Relaxed structures: MgCd7Te8

In MgCd7Te8, one Te atom in 24 (site 3 of 8) was replaced by S, Cl or As. All runs used one cell of 48 atoms, in which the atoms and the lattice relaxed.

MgCd7Te8 (Cm), relaxed in r2SCAN:
{"group": "Cm", "cell": {"a": 8.02, "b": 4.631, "c": 30.33, "beta": 95.05}, "sites": [["Cd", "2a", 0.0001, 0, 0.0004], ["Cd", "2a", 0.125, 0.5, 0.875], ["Cd", "2a", 0.2498, 0, 0.7496], ["Cd", "2a", 0.2504, 0.5, 0.2511], ["Cd", "2a", 0.3747, 0.5, 0.6241], ["Cd", "2a", 0.3753, 0, 0.1258], ["Cd", "2a", 0.4995, 0, 0.4985], ["Mg", "2a", 0.1252, 0, 0.3756], ["Te", "2a", 0.0937, 0.5, 0.781], ["Te", "2a", 0.0943, 0, 0.2829], ["Te", "2a", 0.2185, 0, 0.6556], ["Te", "2a", 0.2191, 0.5, 0.1573], ["Te", "2a", 0.3434, 0.5, 0.5302], ["Te", "2a", 0.344, 0, 0.0319], ["Te", "2a", 0.4681, 0, 0.4044], ["Te", "2a", 0.4688, 0.5, 0.9065]]}

MgCd7Te8 (Cm), relaxed in PBEsol:
{"group": "Cm", "cell": {"a": 7.943, "b": 4.586, "c": 30.031, "beta": 95.05}, "sites": [["Cd", "2a", 0.0003, 0.5, 0.5009], ["Cd", "2a", 0.1248, 0.5, 0.8744], ["Cd", "2a", 0.1252, 0, 0.3755], ["Cd", "2a", 0.2498, 0, 0.7493], ["Cd", "2a", 0.2501, 0.5, 0.2503], ["Cd", "2a", 0.375, 0, 0.125], ["Cd", "2a", 0.4999, 0.5, 0.9997], ["Mg", "2a", 0.3748, 0.5, 0.6244], ["Te", "2a", 0.0312, 0, 0.0936], ["Te", "2a", 0.0317, 0.5, 0.595], ["Te", "2a", 0.1561, 0.5, 0.9684], ["Te", "2a", 0.1565, 0, 0.4694], ["Te", "2a", 0.2811, 0, 0.8431], ["Te", "2a", 0.2814, 0.5, 0.3442], ["Te", "2a", 0.4059, 0.5, 0.7177], ["Te", "2a", 0.4063, 0, 0.2189]]}

S substituting for Te (site 3 of 8) in MgCd7Te8 (Cm), 1 in 24, relaxed in r2SCAN:
48
Lattice="-6.9145 -3.9922 -0.0001 -6.9144 3.992 -0.0002 2.3042 -1.3303 -30.0821" pbc="T T T"
Cd -6.912 -1.332 -30.049
Cd -2.305 -1.327 -30.048
Cd -4.613 2.66 -30.048
Te -6.899 -1.34 -27.211
Te -2.305 -1.312 -27.21
Te -4.626 2.653 -27.21
Cd -4.588 -2.674 -26.244
Cd -9.22 -2.635 -26.244
Cd -6.937 1.318 -26.244
Te -4.575 -2.681 -23.407
Te -9.22 -2.62 -23.407
Te -6.951 1.311 -23.407
Cd -4.61 0 -22.513
Cd -0.001 0 -22.513
Cd -9.22 0 -22.301
S -9.22 0 -19.714
Te -4.611 0.001 -19.691
Te -0.001 0.001 -19.691
Cd -2.306 -1.523 -18.887
Cd -11.358 -1.234 -18.887
Cd -7.082 -1.234 -18.887
Te -2.306 -1.354 -16.043
Te -11.504 -1.318 -16.044
Te -6.936 -1.318 -16.044
Cd -4.622 -2.655 -15.07
Cd -6.904 1.337 -15.071
Cd -2.306 1.318 -15.071
Te -4.616 -2.658 -12.23
Te -6.909 1.334 -12.23
Te -2.305 1.324 -12.23
Mg -9.22 0 -11.36
Mg -4.61 0 -11.34
Mg 0 0 -11.339
Te -9.218 -0.001 -8.556
Te -4.609 0 -8.541
Te 0 -0.001 -8.541
Cd -11.52 -1.328 -7.569
Cd -6.916 -1.33 -7.569
Cd -2.305 -1.335 -7.569
Te -11.523 -1.329 -4.735
Te -6.913 -1.332 -4.735
Te -2.306 -1.333 -4.735
Cd -4.61 -2.661 -3.763
Cd -6.913 1.331 -3.773
Cd -2.304 1.33 -3.773
Te -4.61 -2.661 -0.925
Te -6.914 1.331 -0.936
Te -2.305 1.33 -0.936

S substituting for Te (site 3 of 8) in MgCd7Te8 (Cm), 1 in 24, relaxed in PBEsol:
48
Lattice="-6.8483 -3.954 -0.0002 -6.8482 3.9538 -0.0004 2.2816 -1.3173 -29.7848" pbc="T T T"
Cd -6.846 -1.319 -29.747
Cd -2.284 -1.313 -29.746
Cd -4.57 2.635 -29.746
Te -6.833 -1.327 -26.94
Te -2.284 -1.299 -26.939
Te -4.583 2.627 -26.939
Cd -9.132 -2.609 -25.985
Cd -4.544 -2.649 -25.985
Cd -6.872 1.305 -25.985
Te -4.531 -2.656 -23.178
Te -9.132 -2.596 -23.178
Te -6.884 1.298 -23.178
Cd -4.566 0 -22.295
Cd -0.001 0 -22.295
Cd -9.132 0 -22.086
S -9.132 0 -19.526
Te -4.566 0 -19.501
Te -0.001 0 -19.501
Cd -2.283 -1.509 -18.711
Cd -11.248 -1.222 -18.712
Cd -7.015 -1.222 -18.711
Te -11.395 -1.306 -15.898
Te -6.868 -1.307 -15.898
Te -2.283 -1.34 -15.897
Cd -4.576 -2.63 -14.938
Cd -6.838 1.324 -14.939
Cd -2.283 1.306 -14.938
Te -4.573 -2.632 -12.128
Te -6.842 1.322 -12.129
Te -2.283 1.31 -12.129
Mg -9.131 0 -11.247
Mg -4.566 0.001 -11.224
Mg -0.001 0 -11.224
Te -9.131 0 -8.454
Te -4.566 0.001 -8.436
Te -0.001 0 -8.436
Cd -11.411 -1.315 -7.48
Cd -6.851 -1.316 -7.48
Cd -2.284 -1.322 -7.48
Te -11.413 -1.315 -4.676
Te -6.848 -1.318 -4.676
Te -2.285 -1.32 -4.676
Cd -4.567 -2.635 -3.716
Cd -6.848 1.319 -3.727
Cd -2.283 1.317 -3.727
Te -4.566 -2.636 -0.908
Te -6.848 1.318 -0.92
Te -2.283 1.318 -0.92

Cl substituting for Te (site 3 of 8) in MgCd7Te8 (Cm), 1 in 24, relaxed in r2SCAN:
48
Lattice="-6.9515 -4.0123 -0.0004 -6.9526 4.0141 -0.0009 2.3146 -1.3363 -30.183" pbc="T T T"
Te -6.951 -1.337 -27.34
Te -2.319 -1.333 -27.34
Te -4.639 2.676 -27.34
Cd -9.271 -2.665 -26.411
Cd -4.631 -2.676 -26.411
Cd -6.96 1.337 -26.412
Te -9.27 -2.661 -23.541
Te -4.627 -2.678 -23.542
Te -6.963 1.335 -23.542
Cd -4.636 0.003 -22.662
Cd -0.002 0.002 -22.661
Cd -9.272 0.004 -22.611
Te -6.954 -4.01 -19.812
Te -4.637 -0.001 -19.812
Cl -9.273 0.007 -19.749
Cd -6.956 -1.335 -18.845
Cd -2.319 -1.332 -18.844
Cd -4.646 2.672 -18.843
Te -2.318 -1.371 -16.029
Te -11.558 -1.319 -16.029
Te -6.982 -1.32 -16.029
Cd -4.662 -2.659 -15.053
Cd -2.319 1.308 -15.054
Cd -6.927 1.354 -15.053
Te -4.638 -2.673 -12.219
Te -6.949 1.341 -12.22
Te -2.318 1.334 -12.22
Mg -9.27 0.001 -11.342
Mg -4.635 0.001 -11.33
Mg -0.001 0 -11.329
Te -9.27 0.001 -8.55
Te -4.635 0 -8.541
Te 0 0 -8.541
Cd -11.586 -1.336 -7.579
Cd -6.955 -1.335 -7.579
Cd -2.318 -1.339 -7.579
Te -6.953 -1.336 -4.744
Te -2.317 -1.338 -4.744
Te -4.635 2.676 -4.745
Cd -4.635 -2.674 -3.796
Cd -6.953 1.339 -3.798
Cd -2.318 1.338 -3.798
Te -4.634 -2.675 -0.951
Te -6.952 1.339 -0.953
Te -2.317 1.338 -0.952
Cd -9.269 0.001 -0.013
Cd -4.635 0.001 -0.012
Cd -0.001 0 -0.011

Cl substituting for Te (site 3 of 8) in MgCd7Te8 (Cm), 1 in 24, relaxed in PBEsol:
48
Lattice="-6.8848 -3.9737 -0.0005 -6.8857 3.9752 -0.0011 2.2919 -1.3228 -29.8682" pbc="T T T"
Te -6.884 -1.324 -27.053
Te -2.298 -1.318 -27.052
Te -4.598 2.65 -27.053
Cd -4.586 -2.651 -26.135
Cd -9.184 -2.637 -26.136
Cd -6.897 1.323 -26.136
Te -4.582 -2.653 -23.3
Te -9.182 -2.634 -23.3
Te -6.899 1.321 -23.3
Cd -9.184 0.004 -22.364
Cd -4.593 0.003 -22.434
Cd -0.003 0.002 -22.434
Te -6.885 -3.969 -19.617
Cl -9.174 0.005 -19.557
Te -4.592 -0.001 -19.617
Cd -6.893 -1.317 -18.66
Cd -2.294 -1.315 -18.657
Cd -4.605 2.643 -18.655
Te -2.295 -1.36 -15.872
Te -11.444 -1.305 -15.871
Te -6.917 -1.305 -15.873
Cd -4.62 -2.631 -14.915
Cd -6.858 1.343 -14.916
Cd -2.295 1.293 -14.915
Te -4.594 -2.646 -12.111
Te -6.881 1.328 -12.113
Te -2.295 1.32 -12.112
Mg -9.181 0.002 -11.223
Mg -4.591 0.001 -11.208
Mg 0 0 -11.208
Te -9.181 0.001 -8.44
Te -4.591 0 -8.43
Te 0 0 -8.43
Cd -11.474 -1.323 -7.487
Cd -6.888 -1.322 -7.486
Cd -2.295 -1.326 -7.486
Te -6.886 -1.324 -4.681
Te -2.296 -1.326 -4.681
Te -4.59 2.651 -4.681
Cd -6.886 1.326 -3.75
Cd -4.592 -2.649 -3.746
Cd -2.297 1.325 -3.75
Te -4.591 -2.649 -0.931
Te -6.886 1.325 -0.935
Te -2.295 1.325 -0.935
Cd -9.181 0.001 -0.008
Cd -4.591 0.002 -0.007
Cd -0.002 -0.001 -0.007

As substituting for Te (site 3 of 8) in MgCd7Te8 (Cm), 1 in 24, relaxed in r2SCAN:
48
Lattice="-6.9248 -3.9987 0.0042 -6.9242 3.9977 0.0078 2.3341 -1.3463 -30.0963" pbc="T T T"
Cd -6.893 -1.349 -30.066
Cd -2.279 -1.347 -30.07
Cd -4.588 2.65 -30.067
Te -6.893 -1.35 -27.235
Te -2.281 -1.343 -27.239
Te -4.593 2.649 -27.236
Cd -9.205 -2.674 -26.262
Cd -4.582 -2.684 -26.263
Cd -6.902 1.314 -26.262
Te -9.209 -2.655 -23.441
Te -4.57 -2.692 -23.441
Te -6.922 1.307 -23.442
Cd -4.591 -0.014 -22.498
Cd 0.025 -0.014 -22.502
Cd -9.203 -0.017 -22.315
As -9.22 -0.008 -19.717
Te -4.602 -0.008 -19.676
Te 0.014 -0.009 -19.68
Cd -2.292 -1.538 -18.89
Cd -11.355 -1.244 -18.882
Cd -7.075 -1.246 -18.892
Te -6.917 -1.338 -16.016
Te -2.302 -1.333 -16.017
Te -4.614 2.659 -16.013
Cd -9.226 -2.66 -15.059
Cd -4.6 -2.676 -15.065
Cd -6.927 1.322 -15.059
Te -4.613 -2.668 -12.21
Te -6.918 1.33 -12.204
Te -2.303 1.328 -12.208
Mg -9.227 -0.004 -11.342
Mg -4.61 -0.004 -11.343
Mg 0.006 -0.004 -11.347
Te -9.228 -0.003 -8.532
Te -4.611 -0.003 -8.534
Te 0.005 -0.002 -8.538
Cd -11.535 -1.336 -7.566
Cd -6.919 -1.336 -7.57
Cd -2.302 -1.336 -7.574
Te -11.537 -1.334 -4.727
Te -6.92 -1.335 -4.731
Te -2.305 -1.335 -4.735
Cd -9.228 -2.668 -3.773
Cd -4.611 -2.668 -3.774
Cd -6.919 1.33 -3.773
Te -4.614 -2.667 -0.937
Te -6.922 1.332 -0.937
Te -2.306 1.332 -0.941

As substituting for Te (site 3 of 8) in MgCd7Te8 (Cm), 1 in 24, relaxed in PBEsol:
48
Lattice="-6.8584 -3.9603 0.0038 -6.858 3.9594 0.0072 2.3098 -1.3326 -29.7888" pbc="T T T"
Cd -6.83 -1.335 -29.755
Cd -2.26 -1.333 -29.758
Cd -4.546 2.626 -29.755
Te -6.83 -1.335 -26.953
Te -2.262 -1.33 -26.957
Te -4.55 2.626 -26.954
Cd -4.542 -2.656 -25.995
Cd -9.119 -2.649 -25.994
Cd -6.837 1.304 -25.995
Te -4.529 -2.665 -23.202
Te -9.123 -2.628 -23.202
Te -6.858 1.295 -23.202
Cd -4.549 -0.012 -22.272
Cd 0.022 -0.013 -22.276
Cd -9.118 -0.015 -22.101
As -9.132 -0.008 -19.523
Te -4.559 -0.008 -19.478
Te 0.013 -0.008 -19.481
Cd -2.271 -1.516 -18.708
Cd -11.254 -1.236 -18.701
Cd -7.003 -1.237 -18.71
Te -6.849 -1.326 -15.868
Te -2.28 -1.319 -15.869
Te -4.57 2.633 -15.865
Cd -4.555 -2.65 -14.928
Cd -9.137 -2.634 -14.922
Cd -6.861 1.309 -14.922
Te -4.568 -2.642 -12.104
Te -6.852 1.317 -12.099
Te -2.28 1.315 -12.103
Mg -9.138 -0.004 -11.225
Mg -4.566 -0.004 -11.226
Mg 0.006 -0.004 -11.23
Te -9.14 -0.003 -8.426
Te -4.568 -0.002 -8.428
Te 0.005 -0.002 -8.431
Cd -11.425 -1.323 -7.475
Cd -6.853 -1.323 -7.479
Cd -2.281 -1.323 -7.483
Te -11.427 -1.321 -4.667
Te -6.854 -1.322 -4.671
Te -2.283 -1.322 -4.674
Cd -9.14 -2.642 -3.726
Cd -4.568 -2.642 -3.727
Cd -6.854 1.318 -3.726
Te -4.57 -2.641 -0.92
Te -6.856 1.319 -0.919
Te -2.284 1.319 -0.923
